Relaxed structures: MgGeO3

In MgGeO3, one Mg atom in 8 (site 2 of 2) was replaced by Ca or Sc. All runs used one cell of 40 atoms, in which the atoms and the lattice relaxed.

Ca substituting for Mg (site 2 of 2) in MgGeO3 (C2/c), 1 in 8, relaxed in r2SCAN (VASP):
{"group": "C2", "cell": {"a": 12.753, "b": 8.973, "c": 9.743, "beta": 126.68}, "sites": [["Ca", "2b", 0, 0.587, 0.5], ["Ge", "4c", 0.0189, 0.2776, 0.3135], ["Ge", "4c", 0.0191, 0.779, 0.8199], ["Ge", "4c", 0.2261, 0.9712, 0.4302], ["Ge", "4c", 0.2358, 0.4672, 0.9412], ["Mg", "2a", 0, 0.1054, 0], ["Mg", "2a", 0, 0.4688, 0], ["Mg", "2b", 0, 0.9665, 0.5], ["Mg", "4c", 0.2477, 0.2838, 0.2466], ["Mg", "4c", 0.248, 0.1438, 0.7482], ["O", "4c", 0.058, 0.2843, 0.1702], ["O", "4c", 0.0629, 0.7909, 0.6816], ["O", "4c", 0.0638, 0.1298, 0.6812], ["O", "4c", 0.0674, 0.6302, 0.1844], ["O", "4c", 0.0776, 0.9419, 0.2162], ["O", "4c", 0.0847, 0.436, 0.7357], ["O", "4c", 0.1644, 0.3186, 0.5287], ["O", "4c", 0.1708, 0.8032, 0.0312], ["O", "4c", 0.1835, 0.1167, 0.0658], ["O", "4c", 0.1888, 0.9648, 0.5756], ["O", "4c", 0.1925, 0.4667, 0.0806], ["O", "4c", 0.2021, 0.6307, 0.5721]]}

Ca substituting for Mg (site 2 of 2) in MgGeO3 (C2/c), 1 in 8, relaxed in PBEsol (VASP):
{"group": "C2", "cell": {"a": 12.766, "b": 8.983, "c": 9.751, "beta": 126.65}, "sites": [["Ca", "2b", 0, 0.5868, 0.5], ["Ge", "4c", 0.0186, 0.2775, 0.3129], ["Ge", "4c", 0.0187, 0.7788, 0.819], ["Ge", "4c", 0.2266, 0.9714, 0.431], ["Ge", "4c", 0.236, 0.4675, 0.9416], ["Mg", "2a", 0, 0.104, 0], ["Mg", "2a", 0, 0.469, 0], ["Mg", "2b", 0, 0.9667, 0.5], ["Mg", "4c", 0.2479, 0.2834, 0.2467], ["Mg", "4c", 0.248, 0.1453, 0.748], ["O", "4c", 0.0578, 0.284, 0.1695], ["O", "4c", 0.0624, 0.7901, 0.6803], ["O", "4c", 0.064, 0.1295, 0.6819], ["O", "4c", 0.0676, 0.6298, 0.185], ["O", "4c", 0.0781, 0.9421, 0.2166], ["O", "4c", 0.0848, 0.4366, 0.7351], ["O", "4c", 0.1642, 0.318, 0.5288], ["O", "4c", 0.1705, 0.8031, 0.0308], ["O", "4c", 0.1833, 0.117, 0.0653], ["O", "4c", 0.1891, 0.965, 0.5764], ["O", "4c", 0.1927, 0.467, 0.0813], ["O", "4c", 0.2008, 0.6306, 0.571]]}

Sc substituting for Mg (site 2 of 2) in MgGeO3 (C2/c), 1 in 8, relaxed in r2SCAN (VASP):
{"group": "C2", "cell": {"a": 12.795, "b": 8.959, "c": 9.637, "beta": 126.71}, "sites": [["Ge", "4c", 0.0217, 0.2778, 0.3214], ["Ge", "4c", 0.022, 0.7799, 0.8266], ["Ge", "4c", 0.226, 0.9673, 0.4267], ["Ge", "4c", 0.2305, 0.471, 0.9303], ["Mg", "2a", 0, 0.1069, 0], ["Mg", "2a", 0, 0.4683, 0], ["Mg", "2b", 0, 0.9707, 0.5], ["Mg", "4c", 0.2464, 0.2859, 0.2455], ["Mg", "4c", 0.2498, 0.1443, 0.7501], ["O", "4c", 0.0595, 0.2853, 0.1745], ["O", "4c", 0.0601, 0.7827, 0.6761], ["O", "4c", 0.0669, 0.131, 0.6835], ["O", "4c", 0.0671, 0.6307, 0.184], ["O", "4c", 0.0726, 0.9468, 0.2118], ["O", "4c", 0.0742, 0.4453, 0.7142], ["O", "4c", 0.175, 0.3052, 0.5371], ["O", "4c", 0.177, 0.8039, 0.0385], ["O", "4c", 0.1839, 0.1194, 0.0688], ["O", "4c", 0.1867, 0.619, 0.5689], ["O", "4c", 0.1889, 0.9644, 0.5748], ["O", "4c", 0.19, 0.466, 0.0749], ["Sc", "2b", 0, 0.6024, 0.5]]}

Sc substituting for Mg (site 2 of 2) in MgGeO3 (C2/c), 1 in 8, relaxed in PBEsol (VASP):
{"group": "C2", "cell": {"a": 12.806, "b": 8.977, "c": 9.642, "beta": 126.69}, "sites": [["Ge", "4c", 0.0214, 0.2778, 0.321], ["Ge", "4c", 0.0215, 0.7797, 0.8256], ["Ge", "4c", 0.2266, 0.9674, 0.4275], ["Ge", "4c", 0.2306, 0.4714, 0.9305], ["Mg", "2a", 0, 0.1058, 0], ["Mg", "2a", 0, 0.4683, 0], ["Mg", "2b", 0, 0.9709, 0.5], ["Mg", "4c", 0.2467, 0.2856, 0.2459], ["Mg", "4c", 0.2499, 0.1455, 0.7502], ["O", "4c", 0.0593, 0.7822, 0.6745], ["O", "4c", 0.0594, 0.2852, 0.1739], ["O", "4c", 0.0671, 0.1309, 0.6842], ["O", "4c", 0.0672, 0.6304, 0.1845], ["O", "4c", 0.073, 0.9469, 0.2122], ["O", "4c", 0.0741, 0.446, 0.7135], ["O", "4c", 0.1752, 0.3046, 0.5372], ["O", "4c", 0.1767, 0.8039, 0.038], ["O", "4c", 0.1839, 0.1197, 0.0685], ["O", "4c", 0.1856, 0.6185, 0.5682], ["O", "4c", 0.1893, 0.9646, 0.5756], ["O", "4c", 0.1902, 0.4662, 0.0755], ["Sc", "2b", 0, 0.6022, 0.5]]}
